Relaxed structures: LaO2

In LaO2, one La atom in 10 was replaced by Ti, Ba or Gd. All runs used one cell of 30 atoms, in which the atoms and the lattice relaxed.

LaO2 (Immm), relaxed in PBEsol:
{"group": "Immm", "cell": {"a": 3.707, "b": 4.384, "c": 11.888}, "sites": [["La", "4i", 0, 0, 0.3515], ["O", "4g", 0, 0.3311, 0], ["O", "4j", 0, 0.5, 0.2696]]}

Ti substituting for La in LaO2 (Immm), 1 in 10, spin-polarized, relaxed in PBEsol:
30
Lattice="-5.4902 -2.1663 -5.9799 -5.4902 -2.1663 5.9799 -7.3021 4.2863 0" pbc="T T T"
La -7.313 -0.019 -4.391
La -11.021 -0.013 -4.108
O -7.287 -2.173 -3.229
O -10.964 2.125 -3.11
O -9.15 -0.043 -2.713
O -5.476 0.006 -2.713
O -12.825 -0.206 -2.578
La -9.269 -2.155 -1.718
La -5.548 -2.154 -1.694
La -9.078 2.117 -1.694
O -11.633 -2.845 -0.653
O -13.974 -1.525 -0.653
O -7.354 -1.454 0.043
O -14.675 1.35 0.023
O -7.272 1.417 0.043
O -7.253 2.899 0.023
O -3.671 -1.419 0.071
O -10.955 1.382 0.071
O -10.704 -1.643 0.236
O -3.922 1.606 0.236
La -12.8 2.097 1.804
La -9.128 2.152 1.804
La -9.095 -2.191 1.872
O -12.829 -0.03 2.75
O -8.954 -0.047 2.762
O -5.672 0.01 2.762
O -10.964 2.125 3.235
O -7.292 -1.998 3.402
Ti -7.313 -0.019 3.856
La -10.848 -0.049 4.262

Ti substituting for La in LaO2 (Immm), 1 in 10, spin-polarized, relaxed in r2SCAN:
30
Lattice="-5.5348 -2.1832 -6.0265 -5.5348 -2.1832 6.0265 -7.3612 4.3193 0" pbc="T T T"
La -7.372 -0.019 -4.436
La -11.109 -0.017 -4.139
O -7.338 -2.194 -3.262
O -11.053 2.141 -3.147
O -9.226 -0.046 -2.733
O -5.519 0.008 -2.733
O -12.922 -0.218 -2.594
La -9.344 -2.165 -1.729
La -5.591 -2.172 -1.712
La -9.154 2.135 -1.712
O -11.723 -2.849 -0.656
O -14.091 -1.556 -0.656
O -7.409 -1.463 0.042
O -14.793 1.363 0.026
O -7.335 1.425 0.042
O -7.313 2.919 0.026
O -3.702 -1.43 0.071
O -11.043 1.393 0.071
O -10.791 -1.609 0.231
O -3.953 1.572 0.231
La -12.902 2.114 1.825
La -9.204 2.167 1.825
La -9.17 -2.204 1.887
O -12.941 -0.027 2.765
O -9.015 -0.046 2.79
O -5.73 0.009 2.79
O -11.053 2.141 3.269
O -7.358 -2.003 3.432
Ti -7.372 -0.019 3.889
La -10.935 -0.056 4.298

Ti substituting for La in LaO2 (Immm), 1 in 10, spin-polarized, relaxed in HSE06:
30
Lattice="-5.5322 -2.1926 -5.9935 -5.5322 -2.1926 5.9935 -7.3747 4.3808 0" pbc="T T T"
La -7.376 -0.002 -4.342
La -11.134 0.015 -4.101
O -7.366 -2.18 -3.236
O -11.063 2.189 -3.153
O -9.232 -0.015 -2.74
O -5.519 0.012 -2.74
O -12.943 -0.075 -2.614
La -9.312 -2.162 -1.755
La -5.577 -2.192 -1.717
La -9.175 2.189 -1.717
O -11.56 -2.689 -0.518
O -14.256 -1.7 -0.518
O -7.401 -1.489 0.043
O -14.817 1.421 0.026
O -7.35 1.486 0.043
O -7.309 2.956 0.026
O -3.697 -1.456 0.067
O -11.054 1.453 0.067
O -10.847 -1.607 0.168
O -3.904 1.604 0.168
La -12.914 2.157 1.834
La -9.212 2.22 1.834
La -9.15 -2.211 1.892
O -12.917 -0.016 2.757
O -9.047 -0.017 2.765
O -5.704 0.014 2.765
O -11.063 2.189 3.262
O -7.34 -2.121 3.379
Ti -7.376 -0.002 3.818
La -10.971 -0.034 4.238

Ba substituting for La in LaO2 (Immm), 1 in 10, spin-polarized, relaxed in PBEsol:
30
Lattice="-5.6393 -2.1816 -6.0031 -5.6393 -2.1816 6.0031 -7.5265 4.3816 0" pbc="T T T"
La -11.308 0.004 -4.202
La -7.522 0.007 -4.204
O -7.542 -2.156 -3.241
O -11.285 2.198 -3.201
O -13.205 0.104 -2.85
O -9.385 0.02 -2.776
O -5.659 -0.005 -2.776
La -9.409 -2.176 -1.811
La -5.649 -2.178 -1.815
La -9.396 2.193 -1.815
O -7.497 -1.449 -0.008
O -15.02 1.474 -0.024
O -11.293 1.467 -0.034
O -7.547 1.463 -0.008
O -11.278 2.929 -0.034
O -7.551 2.922 -0.024
O -11.132 -2.915 0.104
O -11.131 -1.457 0.095
O -15.191 -1.434 0.104
O -3.913 1.471 0.095
La -9.375 -2.171 1.801
La -5.626 -2.167 1.781
La -9.418 2.182 1.781
O -9.51 0.013 2.694
O -5.534 0.002 2.694
O -13.141 -0.01 2.762
O -7.478 -2.271 3.153
O -11.285 2.198 3.233
La -11.275 0.009 4.192
Ba -7.522 0.007 4.333

Ba substituting for La in LaO2 (Immm), 1 in 10, spin-polarized, relaxed in r2SCAN:
30
Lattice="-5.6881 -2.1999 -6.0659 -5.6881 -2.1999 6.0659 -7.5917 4.4187 0" pbc="T T T"
La -11.408 0.003 -4.242
La -7.587 0.008 -4.238
O -7.609 -2.173 -3.277
O -11.383 2.217 -3.238
O -13.32 0.108 -2.882
O -9.468 0.021 -2.8
O -5.707 -0.006 -2.8
La -9.491 -2.194 -1.835
La -5.695 -2.197 -1.839
La -9.479 2.212 -1.839
O -7.565 -1.463 -0.011
O -15.151 1.489 -0.025
O -11.394 1.48 -0.034
O -7.61 1.478 -0.011
O -7.616 2.945 -0.025
O -11.372 2.953 -0.034
O -11.224 -2.939 0.105
O -11.228 -1.472 0.098
O -15.326 -1.445 0.105
O -3.947 1.487 0.098
La -9.455 -2.188 1.824
La -5.675 -2.183 1.805
La -9.5 2.198 1.805
O -9.594 0.013 2.717
O -5.581 0.002 2.717
O -13.254 -0.012 2.789
O -7.542 -2.293 3.184
O -11.383 2.217 3.271
La -11.372 0.009 4.231
Ba -7.587 0.008 4.381

Gd substituting for La in LaO2 (Immm), 1 in 10, spin-polarized, relaxed in PBEsol:
30
Lattice="-5.5309 -2.1844 -5.9137 -5.5309 -2.1844 5.9137 -7.3752 4.3706 0" pbc="T T T"
La -7.375 0.001 -4.184
La -11.063 -0.007 -4.146
O -7.375 -2.191 -3.177
O -11.062 2.186 -3.197
O -12.89 -0.031 -2.689
O -9.228 0.001 -2.72
O -5.522 0.001 -2.72
La -9.246 -2.18 -1.739
La -12.91 2.175 -1.74
La -9.215 2.197 -1.74
O -11.164 -2.923 -0.076
O -14.648 -1.444 -0.076
O -11.16 -1.44 -0.07
O -3.59 1.441 -0.07
O -7.389 -1.44 0.009
O -3.691 -1.444 0.018
O -14.769 1.449 0.019
O -11.059 1.445 0.018
O -7.361 1.442 0.009
O -7.356 2.923 0.019
La -9.217 -2.176 1.767
La -5.539 -2.184 1.775
La -9.21 2.185 1.775
O -12.905 0.008 2.737
O -9.179 0 2.744
O -5.571 0.001 2.744
O -7.39 -2.152 3.225
O -11.062 2.186 3.207
Gd -7.375 0.001 4.103
La -11.034 -0.003 4.175

Gd substituting for La in LaO2 (Immm), 1 in 10, spin-polarized, relaxed in r2SCAN:
30
Lattice="-5.5756 -2.2013 -5.9697 -5.5756 -2.2013 5.9697 -7.4348 4.4043 0" pbc="T T T"
La -11.153 -0.008 -4.18
La -7.434 0.001 -4.222
O -7.434 -2.209 -3.211
O -11.152 2.203 -3.23
O -12.994 -0.033 -2.71
O -9.302 0 -2.744
O -5.566 0.001 -2.744
La -9.321 -2.197 -1.759
La -13.015 2.191 -1.759
La -9.289 2.215 -1.759
O -11.259 -2.946 -0.081
O -14.761 -1.455 -0.081
O -11.255 -1.45 -0.075
O -3.614 1.452 -0.075
O -7.45 -1.451 0.01
O -3.721 -1.455 0.019
O -14.889 1.46 0.02
O -11.148 1.456 0.019
O -7.419 1.452 0.01
O -7.414 2.945 0.02
La -9.291 -2.192 1.789
La -5.584 -2.2 1.795
La -9.284 2.202 1.795
O -13.011 0.009 2.759
O -9.252 0.001 2.769
O -5.617 0.001 2.769
O -11.152 2.203 3.241
O -7.45 -2.167 3.26
Gd -7.434 0.001 4.144
La -11.123 -0.003 4.211

Gd substituting for La in LaO2 (Immm), 1 in 10, spin-polarized, relaxed in HSE06:
30
Lattice="-5.5557 -2.2053 -5.96 -5.5557 -2.2053 5.96 -7.408 4.4117 0" pbc="T T T"
La -11.117 -0.007 -4.166
La -7.408 0 -4.211
O -7.407 -2.213 -3.204
O -11.112 2.206 -3.218
O -12.95 -0.03 -2.71
O -9.268 -0.001 -2.746
O -5.548 0.002 -2.746
La -9.287 -2.2 -1.764
La -12.969 2.197 -1.763
La -9.255 2.215 -1.763
O -11.213 -2.939 -0.076
O -14.714 -1.471 -0.076
O -11.205 -1.466 -0.068
O -3.611 1.467 -0.068
O -7.429 -2.937 0.02
O -7.424 -1.466 0.01
O -3.708 -1.47 0.018
O -11.107 1.471 0.018
O -7.391 1.467 0.01
O -7.387 2.938 0.02
La -9.254 -2.197 1.794
La -5.563 -2.205 1.797
La -9.253 2.206 1.797
O -12.964 0.009 2.756
O -9.22 0 2.766
O -5.595 0.001 2.766
O -7.421 -2.174 3.25
O -11.112 2.206 3.23
Gd -7.408 0 4.132
La -11.084 -0.004 4.196
